Relaxed structures: Ca4Ag2InGa

Films of Ca4Ag2InGa with (11-20) faces were cut to different thicknesses. Each has the bulk's composition, and bare surfaces. Indices refer to the conventional cell of the ordered crystal (R-3m). On the cubic axes of the simpler crystal in which Ga and In aren't told apart, (11-20) is of the type {110}. The in-plane lattice was held at the bulk's, and all atoms relaxed.

The (11-20) surface of Ca4Ag2InGa (R-3m), 5.2 Å film, relaxed in r2SCAN:
16
Lattice="9.0985 -0.0043 0 -3.0383 8.5914 0 0 0 15.5991" pbc="T T F"
Ca 7.488 0.926 6.297
Ca -1.428 7.661 6.297
Ca 4.481 3.092 6.395
Ca 1.58 5.495 6.395
In -1.519 4.296 6.661
Ga 4.549 -0.002 6.845
Ag 1.36 2.251 6.933
Ag 4.7 6.336 6.933
Ag 6.22 2.041 8.666
Ag -0.159 6.546 8.666
Ga 3.03 4.294 8.754
In 0 0 8.938
Ca 3.099 1.199 9.204
Ca 2.961 7.388 9.204
Ca 0.091 3.365 9.302
Ca 5.969 5.222 9.302

The (11-20) surface of Ca4Ag2InGa (R-3m), 5.2 Å film, relaxed in PBEsol:
16
Lattice="8.994 -0.0036 0 -3.0028 8.4909 0 0 0 15.5991" pbc="T T F"
Ca 7.405 0.905 6.267
Ca -1.414 7.582 6.267
Ca 4.425 3.058 6.394
Ca 1.566 5.429 6.394
In -1.501 4.245 6.724
Ga 4.497 -0.002 6.876
Ag 1.33 2.235 6.968
Ag 4.661 6.253 6.968
Ag 6.162 2.007 8.631
Ag -0.171 6.48 8.631
Ga 2.996 4.244 8.723
In 0 0 8.875
Ca 3.067 1.184 9.205
Ca 2.924 7.304 9.205
Ca 0.088 3.337 9.332
Ca 5.904 5.151 9.332

The (11-20) surface of Ca4Ag2InGa (R-3m), 7.8 Å film, relaxed in r2SCAN:
24
Lattice="9.0985 -0.0043 0 -3.0383 8.5914 0 0 0 18.1981" pbc="T T F"
In -1.519 4.296 6.336
Ca 7.477 0.998 6.4
Ca -1.417 7.589 6.4
Ca 4.488 3.124 6.494
Ca 1.572 5.463 6.494
Ga 4.549 -0.002 6.653
Ag 1.386 2.2 6.745
Ag 4.675 6.387 6.745
In 0 0 9.099
Ca 3.059 1.131 9.099
Ag 6.113 2.029 9.099
Ca -0.017 3.321 9.099
Ga 3.03 4.294 9.099
Ca 6.078 5.266 9.099
Ag -0.053 6.558 9.099
Ca 3.001 7.456 9.099
Ga 4.549 -0.002 11.545
Ag 1.386 2.2 11.453
Ag 4.675 6.387 11.453
Ca 4.488 3.124 11.705
Ca 1.572 5.463 11.705
Ca 7.477 0.998 11.798
Ca -1.417 7.589 11.798
In -1.519 4.296 11.862

The (11-20) surface of Ca4Ag2InGa (R-3m), 7.8 Å film, relaxed in PBEsol:
24
Lattice="8.994 -0.0036 0 -3.0028 8.4909 0 0 0 18.1981" pbc="T T F"
Ca 7.402 0.984 6.416
In -1.501 4.245 6.38
Ca -1.411 7.503 6.416
Ca 4.433 3.096 6.506
Ca 1.558 5.391 6.506
Ga 4.497 -0.002 6.688
Ag 1.376 2.171 6.781
Ag 4.615 6.316 6.781
In 0 0 9.099
Ca 3.022 1.118 9.099
Ag 6.036 2.006 9.099
Ca -0.025 3.286 9.099
Ga 2.996 4.244 9.099
Ca 6.016 5.202 9.099
Ag -0.045 6.481 9.099
Ca 2.969 7.369 9.099
Ag 1.376 2.171 11.417
Ag 4.615 6.316 11.417
Ga 4.497 -0.002 11.51
Ca 4.433 3.096 11.692
Ca 1.558 5.391 11.692
Ca 7.402 0.984 11.782
In -1.501 4.245 11.818
Ca -1.411 7.503 11.782

The (11-20) surface of Ca4Ag2InGa (R-3m), 10.4 Å film, relaxed in r2SCAN:
32
Lattice="9.0985 -0.0043 0 -3.0383 8.5914 0 0 0 20.7971" pbc="T T F"
Ca 7.447 0.994 6.202
Ca -1.387 7.593 6.202
Ca 4.479 3.121 6.392
Ca 1.582 5.466 6.392
In -1.519 4.296 6.497
Ga 4.549 -0.002 6.677
Ag 1.388 2.177 6.846
Ag 4.672 6.41 6.846
In 0 0 8.749
Ag 6.17 2.07 8.748
Ag -0.109 6.517 8.748
Ga 3.03 4.294 8.851
Ca 3.108 1.115 9.157
Ca 0.026 3.309 9.208
Ca 6.035 5.278 9.208
Ca 2.953 7.473 9.157
Ca 7.554 0.982 11.589
Ca 4.472 3.177 11.64
Ca 1.588 5.41 11.64
Ca -1.494 7.605 11.589
Ga 4.549 -0.002 11.946
Ag 1.41 2.221 12.049
In -1.519 4.296 12.048
Ag 4.65 6.366 12.049
Ag 6.191 2.115 13.952
Ag -0.131 6.472 13.952
Ga 3.03 4.294 14.12
In 0 0 14.3
Ca 3.101 1.171 14.406
Ca 2.959 7.416 14.406
Ca 0.132 3.297 14.595
Ca 5.928 5.29 14.595

The (11-20) surface of Ca4Ag2InGa (R-3m), 10.4 Å film, relaxed in PBEsol:
32
Lattice="8.994 -0.0036 0 -3.0028 8.4909 0 0 0 20.7971" pbc="T T F"
Ca 7.373 0.981 6.225
Ca -1.382 7.507 6.225
Ca 4.424 3.091 6.41
Ca 1.567 5.396 6.41
In -1.501 4.245 6.573
Ga 4.497 -0.002 6.734
Ag 1.377 2.157 6.89
Ag 4.614 6.33 6.89
In 0 0 8.751
Ag 6.092 2.048 8.75
Ag -0.1 6.44 8.75
Ga 2.996 4.244 8.85
Ca 3.068 1.103 9.179
Ca 0.024 3.268 9.238
Ca 5.967 5.219 9.238
Ca 2.924 7.384 9.179
Ca 7.469 0.973 11.56
Ca 4.425 3.139 11.618
Ca 1.566 5.349 11.618
Ca -1.478 7.514 11.56
Ga 4.497 -0.002 11.947
Ag 1.401 2.194 12.047
In -1.501 4.245 12.046
Ag 4.59 6.293 12.047
Ag 6.115 2.084 13.907
Ag -0.124 6.403 13.907
Ga 2.996 4.244 14.063
In 0 0 14.224
Ca 3.068 1.151 14.387
Ca 2.923 7.336 14.387
Ca 0.12 3.261 14.572
Ca 5.872 5.226 14.572

The (11-20) surface of Ca4Ag2InGa (R-3m), 13.0 Å film, relaxed in r2SCAN:
40
Lattice="9.0985 -0.0043 0 -3.0383 8.5914 0 0 0 23.3962" pbc="T T F"
Ca 7.469 1.001 6.324
Ca -1.409 7.586 6.324
Ca 4.482 3.125 6.436
In -1.519 4.296 6.402
Ca 1.578 5.462 6.436
Ga 4.549 -0.002 6.662
Ag 1.427 2.163 6.768
Ag 4.633 6.424 6.768
In 0 0 8.93
Ga 3.03 4.294 8.946
Ag 6.133 2.086 8.965
Ag -0.072 6.501 8.965
Ca 3.086 1.118 9.135
Ca 0.041 3.288 9.092
Ca 6.019 5.299 9.092
Ca 2.974 7.469 9.135
Ga 4.549 -0.002 11.698
Ca 7.527 1.03 11.698
Ag 1.422 2.15 11.698
Ca 4.474 3.198 11.698
In -1.519 4.296 11.698
Ca 1.586 5.389 11.698
Ag 4.638 6.437 11.698
Ca -1.466 7.557 11.698
Ca 3.086 1.118 14.261
Ca 0.041 3.288 14.305
Ca 6.019 5.299 14.305
Ca 2.974 7.469 14.261
Ag 6.133 2.086 14.432
Ag -0.072 6.501 14.432
In 0 0 14.466
Ga 3.03 4.294 14.45
Ag 1.427 2.163 16.628
Ag 4.633 6.424 16.628
Ga 4.549 -0.002 16.734
Ca 4.482 3.125 16.96
In -1.519 4.296 16.995
Ca 1.578 5.462 16.96
Ca 7.469 1.001 17.072
Ca -1.409 7.586 17.072

The (11-20) surface of Ca4Ag2InGa (R-3m), 13.0 Å film, relaxed in PBEsol:
40
Lattice="8.994 -0.0036 0 -3.0028 8.4909 0 0 0 23.3962" pbc="T T F"
Ca 7.395 0.988 6.364
Ca -1.404 7.499 6.364
Ca 4.429 3.097 6.477
In -1.501 4.245 6.483
Ca 1.563 5.39 6.477
Ga 4.497 -0.002 6.728
Ag 1.415 2.138 6.826
Ag 4.576 6.349 6.826
In 0 0 8.956
Ag 6.06 2.061 8.978
Ga 2.996 4.244 8.975
Ag -0.068 6.426 8.978
Ca 0.037 3.25 9.127
Ca 5.954 5.237 9.127
Ca 3.049 1.105 9.166
Ca 2.942 7.382 9.166
Ga 4.497 -0.002 11.698
Ca 7.444 1.02 11.698
Ag 1.413 2.125 11.698
Ca 4.426 3.162 11.698
In -1.501 4.245 11.698
Ca 1.565 5.325 11.698
Ag 4.578 6.362 11.698
Ca -1.453 7.468 11.698
Ca 3.049 1.105 14.23
Ca 2.942 7.382 14.23
Ca 0.037 3.25 14.27
Ca 5.954 5.237 14.27
In 0 0 14.44
Ag 6.06 2.061 14.418
Ga 2.996 4.244 14.421
Ag -0.068 6.426 14.418
Ag 1.415 2.138 16.57
Ag 4.576 6.349 16.57
Ga 4.497 -0.002 16.668
Ca 4.429 3.097 16.919
In -1.501 4.245 16.913
Ca 1.563 5.39 16.919
Ca 7.395 0.988 17.032
Ca -1.404 7.499 17.032
